Relaxed structures: HgB4O7

In HgB4O7, one Hg atom in 4 was replaced by Al or Ga. All runs used one cell of 48 atoms, in which the atoms and the lattice relaxed.

HgB4O7 (Pmn21), relaxed in r2SCAN+D4:
{"group": "Pmn2_1", "cell": {"a": 10.64, "b": 4.376, "c": 4.182}, "sites": [["B", "4b", 0.1202, 0.6735, 0.4884], ["B", "4b", 0.249, 0.8256, 0.9674], ["Hg", "2a", 0, 0.1833, 0.9913], ["O", "2a", 0, 0.7763, 0.3793], ["O", "4b", 0.134, 0.7273, 0.8282], ["O", "4b", 0.1392, 0.3528, 0.4139], ["O", "4b", 0.2233, 0.8638, 0.3244]]}

HgB4O7 (Pmn21), relaxed in HSE06:
{"group": "Pmn2_1", "cell": {"a": 10.7, "b": 4.392, "c": 4.19}, "sites": [["B", "4b", 0.121, 0.6734, 0.488], ["B", "4b", 0.2489, 0.8267, 0.9651], ["Hg", "2a", 0, 0.1723, 0.0112], ["O", "2a", 0, 0.7698, 0.3793], ["O", "4b", 0.1344, 0.7324, 0.8249], ["O", "4b", 0.1411, 0.3548, 0.4134], ["O", "4b", 0.2216, 0.8661, 0.3209]]}

HgB4O7 (Pmn21), relaxed in HISS:
{"group": "Pmn2_1", "cell": {"a": 10.646, "b": 4.368, "c": 4.171}, "sites": [["B", "4b", 0.1209, 0.6734, 0.4879], ["B", "4b", 0.2489, 0.8262, 0.9658], ["Hg", "2a", 0, 0.1747, 0.0102], ["O", "2a", 0, 0.7722, 0.3792], ["O", "4b", 0.1343, 0.7313, 0.8254], ["O", "4b", 0.1407, 0.3545, 0.4122], ["O", "4b", 0.2221, 0.8655, 0.3216]]}

Al substituting for Hg in HgB4O7 (Pmn21), 1 in 4, relaxed in r2SCAN (doubtful: the result may have an error that comes from the set-up or the analysis):
48
Lattice="0 4.4348 4.2354 0 -4.3921 4.1906 10.8474 0 0" pbc="T T T"
O 3.075 -0.569 0.8
O 7.773 -0.569 0.8
Hg 5.424 0.873 2.063
B 1.368 1.439 2.161
B 9.48 1.439 2.161
B 2.86 -0.675 2.286
B 7.988 -0.675 2.286
O 1.711 -1.53 2.57
O 9.137 -1.53 2.57
Al 0 -0.999 2.636
O 0 0.835 2.617
O 4.068 -1.063 2.888
O 6.779 -1.063 2.888
O 2.45 0.635 2.9
O 8.397 0.635 2.9
Hg 0 3.493 4.2
B 4.136 -1.396 4.298
B 6.712 -1.396 4.298
B 4.128 2.976 4.314
B 6.719 2.976 4.314
B 2.702 -3.63 4.361
B 8.145 -3.63 4.361
B 2.723 0.79 4.424
B 8.124 0.79 4.424
O 3.902 -2.823 4.493
O 6.945 -2.823 4.493
O 3.922 1.58 4.656
O 6.925 1.58 4.656
O 5.424 3.436 4.718
O 5.424 -1.04 4.835
O 1.517 -3.193 4.968
O 9.331 -3.193 4.968
O 3.032 -0.578 5.001
O 7.816 -0.578 5.001
O 1.528 1.247 5.004
O 9.319 1.247 5.004
Hg 5.424 0.767 6.392
B 1.403 1.467 6.372
B 9.445 1.467 6.372
B 2.693 -0.784 6.482
B 8.155 -0.784 6.482
O 1.511 -1.58 6.686
O 9.337 -1.58 6.686
O 0 1.488 6.848
O 3.92 -1.191 7.088
O 6.928 -1.191 7.088
O 2.349 0.574 7.11
O 8.498 0.574 7.11

Al substituting for Hg in HgB4O7 (Pmn21), 1 in 4, relaxed in PBEsol (doubtful: the result may have an error that comes from the set-up or the analysis):
48
Lattice="0 4.4399 4.2364 0 -4.3916 4.1858 10.8579 0 0" pbc="T T T"
O 3.079 -0.571 0.798
O 7.779 -0.571 0.798
Hg 5.429 0.862 2.04
B 1.365 1.439 2.166
B 9.493 1.439 2.166
B 2.865 -0.67 2.286
B 7.993 -0.67 2.286
O 1.718 -1.531 2.574
O 9.14 -1.531 2.574
Al 0 -0.991 2.603
O 0 0.846 2.625
O 4.08 -1.053 2.888
O 6.778 -1.053 2.888
O 2.45 0.639 2.9
O 8.408 0.639 2.9
Hg 0 3.499 4.192
B 4.138 -1.391 4.3
B 6.72 -1.391 4.3
B 4.132 2.982 4.318
B 6.725 2.982 4.318
B 2.703 -3.634 4.355
B 8.154 -3.634 4.355
B 2.727 0.793 4.422
B 8.131 0.793 4.422
O 3.903 -2.822 4.491
O 6.954 -2.822 4.491
O 3.93 1.581 4.658
O 6.928 1.581 4.658
O 5.429 3.443 4.724
O 5.429 -1.045 4.844
O 1.511 -3.2 4.964
O 9.347 -3.2 4.964
O 3.032 -0.576 4.998
O 7.826 -0.576 4.998
O 1.528 1.254 5
O 9.33 1.254 5
Hg 5.429 0.75 6.376
B 1.404 1.476 6.37
B 9.454 1.476 6.37
B 2.693 -0.776 6.48
B 8.165 -0.776 6.48
O 1.507 -1.574 6.682
O 9.351 -1.574 6.682
O 0 1.497 6.85
O 3.925 -1.183 7.084
O 6.932 -1.183 7.084
O 2.351 0.578 7.108
O 8.507 0.578 7.108

Al substituting for Hg in HgB4O7 (Pmn21), 1 in 4, relaxed in r2SCAN+D4 (doubtful: the result may have an error that comes from the set-up or the analysis):
48
Lattice="0 4.4206 4.2219 0 -4.3808 4.1803 10.8152 0 0" pbc="T T T"
O 3.061 -0.571 0.794
O 7.754 -0.571 0.794
Hg 5.408 0.886 2.076
B 1.361 1.436 2.153
B 9.454 1.436 2.153
B 2.854 -0.675 2.277
B 7.961 -0.675 2.277
O 1.707 -1.528 2.568
O 9.108 -1.528 2.568
Al 0 -0.999 2.646
O 0 0.83 2.613
O 4.063 -1.062 2.876
O 6.752 -1.062 2.876
O 2.448 0.636 2.887
O 8.367 0.636 2.887
Hg 0 3.486 4.196
B 2.696 -3.621 4.346
B 8.119 -3.621 4.346
B 4.126 -1.392 4.286
B 6.689 -1.392 4.286
B 4.117 2.964 4.301
B 6.698 2.964 4.301
B 2.716 0.786 4.409
B 8.099 0.786 4.409
O 3.898 -2.82 4.48
O 6.917 -2.82 4.48
O 3.916 1.57 4.647
O 6.899 1.57 4.647
O 5.408 3.433 4.703
O 5.408 -1.029 4.826
O 1.51 -3.18 4.95
O 9.305 -3.18 4.95
O 3.018 -0.583 4.982
O 7.797 -0.583 4.982
O 1.52 1.243 4.986
O 9.295 1.243 4.986
Hg 5.408 0.775 6.397
B 1.398 1.459 6.353
B 9.417 1.459 6.353
B 2.684 -0.787 6.461
B 8.131 -0.787 6.461
O 1.5 -1.574 6.667
O 9.316 -1.574 6.667
O 0 1.473 6.835
O 3.91 -1.201 7.064
O 6.906 -1.201 7.064
O 2.35 0.57 7.086
O 8.466 0.57 7.086

Ga substituting for Hg in HgB4O7 (Pmn21), 1 in 4, spin-polarized, relaxed in r2SCAN (doubtful: the result may have an error that comes from the set-up or the analysis):
48
Lattice="0 4.3962 4.1992 0 -4.3938 4.1966 10.6873 0 0" pbc="T T T"
O 2.965 -0.611 0.763
O 7.723 -0.611 0.763
Hg 5.344 0.813 2.148
B 1.314 1.438 2.149
B 9.374 1.438 2.149
B 2.693 -0.758 2.253
B 7.995 -0.758 2.253
O 1.463 -1.533 2.492
O 9.225 -1.533 2.492
O 0 0.96 2.636
O 3.889 -1.226 2.841
O 6.799 -1.226 2.841
O 2.382 0.582 2.857
O 8.305 0.582 2.857
Ga 0 -0.753 3.631
Hg 0 3.597 4.128
B 4.048 -1.448 4.264
B 6.64 -1.448 4.264
B 4.068 2.969 4.262
B 6.62 2.969 4.262
B 2.648 -3.639 4.357
B 8.039 -3.639 4.357
B 2.674 0.779 4.36
B 8.014 0.779 4.36
O 3.889 1.549 4.53
O 6.798 1.549 4.53
O 3.826 -2.845 4.595
O 6.862 -2.845 4.595
O 5.344 -1.016 4.703
O 5.344 3.421 4.734
O 1.425 -3.239 4.945
O 9.262 -3.239 4.945
O 1.486 1.271 4.933
O 9.201 1.271 4.933
O 2.966 -0.582 4.959
O 7.721 -0.582 4.959
Hg 5.344 0.778 6.306
B 1.287 1.426 6.332
B 9.4 1.426 6.332
B 2.683 -0.762 6.447
B 8.004 -0.762 6.447
O 1.527 -1.582 6.692
O 9.16 -1.582 6.692
O 0 1.005 6.783
O 3.922 -1.156 7.039
O 6.765 -1.156 7.039
O 2.364 0.598 7.053
O 8.323 0.598 7.053

Ga substituting for Hg in HgB4O7 (Pmn21), 1 in 4, spin-polarized, relaxed in PBEsol (doubtful: the result may have an error that comes from the set-up or the analysis):
48
Lattice="0 4.3944 4.1947 0 -4.3948 4.1951 10.6967 0 0" pbc="T T T"
O 2.968 -0.612 0.759
O 7.729 -0.612 0.759
Hg 5.348 0.796 2.134
B 2.695 -0.757 2.249
B 8.002 -0.757 2.249
B 1.313 1.437 2.151
B 9.384 1.437 2.151
O 1.469 -1.535 2.489
O 9.228 -1.535 2.489
O 0 0.966 2.637
O 3.899 -1.219 2.837
O 6.797 -1.219 2.837
O 2.381 0.583 2.853
O 8.316 0.583 2.853
Ga 0 -0.741 3.662
Hg 0 3.612 4.121
B 4.052 -1.446 4.264
B 6.645 -1.446 4.264
B 4.07 2.968 4.259
B 6.626 2.968 4.259
B 2.653 -3.643 4.353
B 8.044 -3.643 4.353
B 2.673 0.772 4.354
B 8.023 0.772 4.354
O 3.89 1.545 4.529
O 6.807 1.545 4.529
O 3.834 -2.848 4.592
O 6.863 -2.848 4.592
O 5.348 -1.014 4.707
O 5.348 3.416 4.733
O 1.424 -3.239 4.94
O 9.273 -3.239 4.94
O 1.475 1.254 4.926
O 9.222 1.254 4.926
O 2.967 -0.588 4.953
O 7.73 -0.588 4.953
Hg 5.348 0.764 6.29
B 1.289 1.425 6.332
B 9.408 1.425 6.332
B 2.685 -0.76 6.442
B 8.012 -0.76 6.442
O 1.524 -1.579 6.69
O 9.173 -1.579 6.69
O 0 1.006 6.79
O 3.929 -1.157 7.032
O 6.768 -1.157 7.032
O 2.369 0.597 7.046
O 8.328 0.597 7.046

Ga substituting for Hg in HgB4O7 (Pmn21), 1 in 4, spin-polarized, relaxed in r2SCAN+D4 (doubtful: the result may have an error that comes from the set-up or the analysis):
48
Lattice="0 4.3814 4.1866 0 -4.3803 4.1855 10.6504 0 0" pbc="T T T"
O 2.949 -0.613 0.756
O 7.702 -0.613 0.756
B 1.307 1.435 2.142
B 9.343 1.435 2.142
B 2.683 -0.758 2.244
B 7.968 -0.758 2.244
Hg 5.325 0.82 2.161
O 1.452 -1.526 2.487
O 9.198 -1.526 2.487
O 0 0.951 2.63
O 3.878 -1.229 2.829
O 6.773 -1.229 2.829
O 2.379 0.583 2.844
O 8.271 0.583 2.844
Ga 0 -0.751 3.64
Hg 0 3.575 4.133
B 4.055 2.959 4.249
B 6.596 2.959 4.249
B 2.64 -3.627 4.343
B 8.01 -3.627 4.343
B 4.035 -1.444 4.253
B 6.615 -1.444 4.253
B 2.664 0.776 4.344
B 7.986 0.776 4.344
O 3.88 1.54 4.519
O 6.77 1.54 4.519
O 3.82 -2.839 4.584
O 6.83 -2.839 4.584
O 5.325 -1.002 4.69
O 5.325 3.417 4.721
O 1.418 -3.223 4.927
O 9.233 -3.223 4.927
O 2.95 -0.585 4.941
O 7.701 -0.585 4.941
O 1.476 1.269 4.914
O 9.174 1.269 4.914
Hg 5.325 0.787 6.307
B 1.281 1.419 6.315
B 9.369 1.419 6.315
B 2.674 -0.762 6.426
B 7.977 -0.762 6.426
O 1.516 -1.574 6.676
O 9.134 -1.574 6.676
O 0 0.991 6.766
O 3.912 -1.159 7.015
O 6.738 -1.159 7.015
O 2.363 0.598 7.029
O 8.288 0.598 7.029

Ga substituting for Hg in HgB4O7 (Pmn21), 1 in 4, spin-polarized, relaxed in HSE06 (doubtful: the result may have an error that comes from the set-up or the analysis):
48
Lattice="0 4.4004 4.2001 0 -4.3921 4.1914 10.7054 0 0" pbc="T T T"
O 2.981 -0.603 0.771
O 7.724 -0.603 0.771
Hg 5.353 0.777 2.076
B 1.318 1.436 2.152
B 9.387 1.436 2.152
B 2.697 -0.75 2.258
B 8.008 -0.75 2.258
O 1.478 -1.535 2.489
O 9.227 -1.535 2.489
O 0 0.969 2.634
O 3.895 -1.202 2.849
O 6.811 -1.202 2.849
O 2.374 0.581 2.866
O 8.332 0.581 2.866
Ga 0 -0.752 3.609
Hg 0 3.628 4.073
B 4.048 -1.443 4.263
B 6.657 -1.443 4.263
B 4.068 2.971 4.262
B 6.637 2.971 4.262
B 2.65 -3.64 4.357
B 8.055 -3.64 4.357
B 2.676 0.782 4.365
B 8.029 0.782 4.365
O 3.884 1.558 4.534
O 6.822 1.558 4.534
O 3.819 -2.836 4.591
O 6.886 -2.836 4.591
O 5.353 -1.032 4.703
O 5.353 3.409 4.73
O 1.43 -3.25 4.949
O 9.276 -3.25 4.949
O 1.492 1.267 4.938
O 9.214 1.267 4.938
O 2.98 -0.572 4.966
O 7.725 -0.572 4.966
Hg 5.353 0.744 6.244
B 1.296 1.436 6.33
B 9.409 1.436 6.33
B 2.687 -0.754 6.449
B 8.019 -0.754 6.449
O 1.536 -1.582 6.688
O 9.17 -1.582 6.688
O 0 1.033 6.78
O 3.923 -1.138 7.044
O 6.782 -1.138 7.044
O 2.356 0.597 7.058
O 8.349 0.597 7.058

Ga substituting for Hg in HgB4O7 (Pmn21), 1 in 4, spin-polarized, relaxed in HISS (doubtful: the result may have an error that comes from the set-up or the analysis):
48
Lattice="0 4.3799 4.1821 0 -4.3701 4.1719 10.6542 0 0" pbc="T T T"
O 2.962 -0.604 0.766
O 7.692 -0.604 0.766
Hg 5.327 0.785 2.071
B 1.311 1.427 2.144
B 9.343 1.427 2.144
B 2.683 -0.75 2.246
B 7.971 -0.75 2.246
O 1.464 -1.524 2.484
O 9.191 -1.524 2.484
O 0 0.954 2.63
O 3.874 -1.206 2.835
O 6.78 -1.206 2.835
O 2.368 0.579 2.85
O 8.286 0.579 2.85
Ga 0 -0.756 3.59
Hg 0 3.601 4.052
B 4.028 -1.437 4.244
B 6.626 -1.437 4.244
B 4.051 2.96 4.244
B 6.604 2.96 4.244
B 2.636 -3.623 4.336
B 8.019 -3.623 4.336
B 2.666 0.782 4.34
B 7.988 0.782 4.34
O 3.874 1.55 4.512
O 6.78 1.55 4.512
O 3.8 -2.823 4.58
O 6.854 -2.823 4.58
O 5.327 -1.021 4.681
O 5.327 3.405 4.713
O 1.418 -3.238 4.927
O 9.236 -3.238 4.927
O 2.963 -0.568 4.942
O 7.692 -0.568 4.942
O 1.492 1.278 4.914
O 9.162 1.278 4.914
Hg 5.327 0.748 6.215
B 1.289 1.432 6.302
B 9.365 1.432 6.302
B 2.674 -0.75 6.417
B 7.98 -0.75 6.417
O 1.528 -1.575 6.662
O 9.126 -1.575 6.662
O 0 1.017 6.744
O 3.908 -1.129 7.011
O 6.747 -1.129 7.011
O 2.347 0.598 7.025
O 8.307 0.598 7.025
